Relaxed structures: LiAgSO4

In LiAgSO4, every Li atom was replaced by K or Cu. Each began in the structure of LiAgSO4, and the atoms and the lattice relaxed within its symmetry.

KAgSO4 (I-4), relaxed in PBEsol (VASP):
{"group": "I-4", "cell": {"a": 5.803, "c": 7.75}, "sites": [["Ag", "2b", 0, 0, 0.5], ["K", "2a", 0, 0, 0], ["O", "8g", 0.1234, 0.6725, 0.6414], ["S", "2d", 0, 0.5, 0.75]]}

KAgSO4 (I-4), relaxed in HSE06 (VASP):
{"group": "I-4", "cell": {"a": 5.819, "c": 8.022}, "sites": [["Ag", "2b", 0, 0, 0.5], ["K", "2a", 0, 0, 0], ["O", "8g", 0.1221, 0.6686, 0.6459], ["S", "2d", 0, 0.5, 0.75]]}
